Relaxed structures: ScPb2TaO6

In ScPb2TaO6, every Pb atom was replaced by Ca or Sn. Each began in the structure of ScPb2TaO6, and the atoms and the lattice relaxed within its symmetry.

ScPb2TaO6 (Fm-3m), unstable to distortion according to a learned potential, relaxed in BEEF-vdW (VASP):
{"group": "Fm-3m", "cell": {"a": 8.225}, "sites": [["O", "24e", 0, 0, 0.2564], ["Pb", "8c", 0.25, 0.25, 0.25], ["Sc", "4a", 0, 0, 0], ["Ta", "4b", 0, 0, 0.5]]}

ScPb2TaO6 (Fm-3m), unstable to distortion according to a learned potential, relaxed in TPSS (VASP):
{"group": "Fm-3m", "cell": {"a": 8.167}, "sites": [["O", "24e", 0, 0, 0.2559], ["Pb", "8c", 0.25, 0.25, 0.25], ["Sc", "4a", 0, 0, 0], ["Ta", "4b", 0, 0, 0.5]]}

ScCa2TaO6 (Fm-3m), unstable to distortion according to a learned potential, relaxed in PBEsol (VASP):
{"group": "Fm-3m", "cell": {"a": 7.997}, "sites": [["Ca", "8c", 0.25, 0.25, 0.25], ["O", "24e", 0, 0, 0.2545], ["Sc", "4a", 0, 0, 0], ["Ta", "4b", 0, 0, 0.5]]}

ScCa2TaO6 (Fm-3m), unstable to distortion according to a learned potential, relaxed in BEEF-vdW (VASP):
{"group": "Fm-3m", "cell": {"a": 8.097}, "sites": [["Ca", "8c", 0.25, 0.25, 0.25], ["O", "24e", 0, 0, 0.2552], ["Sc", "4a", 0, 0, 0], ["Ta", "4b", 0, 0, 0.5]]}

ScCa2TaO6 (Fm-3m), unstable to distortion according to a learned potential, relaxed in TPSS (VASP):
{"group": "Fm-3m", "cell": {"a": 8.058}, "sites": [["Ca", "8c", 0.25, 0.25, 0.25], ["O", "24e", 0, 0, 0.2548], ["Sc", "4a", 0, 0, 0], ["Ta", "4b", 0, 0, 0.5]]}

ScSn2TaO6 (Fm-3m), unstable to distortion according to a learned potential, relaxed in HSE06 (VASP):
{"group": "Fm-3m", "cell": {"a": 8.098}, "sites": [["O", "24e", 0, 0, 0.2563], ["Sc", "4a", 0, 0, 0], ["Sn", "8c", 0.25, 0.25, 0.25], ["Ta", "4b", 0, 0, 0.5]]}

ScSn2TaO6 (Fm-3m), unstable to distortion according to a learned potential, relaxed in BEEF-vdW (VASP):
{"group": "Fm-3m", "cell": {"a": 8.194}, "sites": [["O", "24e", 0, 0, 0.2562], ["Sc", "4a", 0, 0, 0], ["Sn", "8c", 0.25, 0.25, 0.25], ["Ta", "4b", 0, 0, 0.5]]}

ScSn2TaO6 (Fm-3m), unstable to distortion according to a learned potential, relaxed in TPSS (VASP):
{"group": "Fm-3m", "cell": {"a": 8.129}, "sites": [["O", "24e", 0, 0, 0.2555], ["Sc", "4a", 0, 0, 0], ["Sn", "8c", 0.25, 0.25, 0.25], ["Ta", "4b", 0, 0, 0.5]]}

ScCa2TaO6 (Fm-3m), held on the lattice of ScPb2TaO6, relaxed in HSE06 (VASP):
{"group": "Fm-3m", "cell": {"a": 8.13}, "sites": [["Ca", "8c", 0.25, 0.25, 0.25], ["O", "24e", 0, 0, 0.2564], ["Sc", "4a", 0, 0, 0], ["Ta", "4b", 0, 0, 0.5]]}

ScCa2TaO6 (Fm-3m), held on the lattice of ScPb2TaO6, relaxed in PBEsol (VASP):
{"group": "Fm-3m", "cell": {"a": 8.109}, "sites": [["Ca", "8c", 0.25, 0.25, 0.25], ["O", "24e", 0, 0, 0.2555], ["Sc", "4a", 0, 0, 0], ["Ta", "4b", 0, 0, 0.5]]}

ScCa2TaO6 (Fm-3m), held on the lattice of ScPb2TaO6, relaxed in r2SCAN (VASP):
{"group": "Fm-3m", "cell": {"a": 8.146}, "sites": [["Ca", "8c", 0.25, 0.25, 0.25], ["O", "24e", 0, 0, 0.2561], ["Sc", "4a", 0, 0, 0], ["Ta", "4b", 0, 0, 0.5]]}

ScCa2TaO6 (Fm-3m), held on the lattice of ScPb2TaO6, relaxed in BEEF-vdW (VASP):
{"group": "Fm-3m", "cell": {"a": 8.225}, "sites": [["Ca", "8c", 0.25, 0.25, 0.25], ["O", "24e", 0, 0, 0.2562], ["Sc", "4a", 0, 0, 0], ["Ta", "4b", 0, 0, 0.5]]}

ScCa2TaO6 (Fm-3m), held on the lattice of ScPb2TaO6, relaxed in TPSS (VASP):
{"group": "Fm-3m", "cell": {"a": 8.167}, "sites": [["Ca", "8c", 0.25, 0.25, 0.25], ["O", "24e", 0, 0, 0.2557], ["Sc", "4a", 0, 0, 0], ["Ta", "4b", 0, 0, 0.5]]}
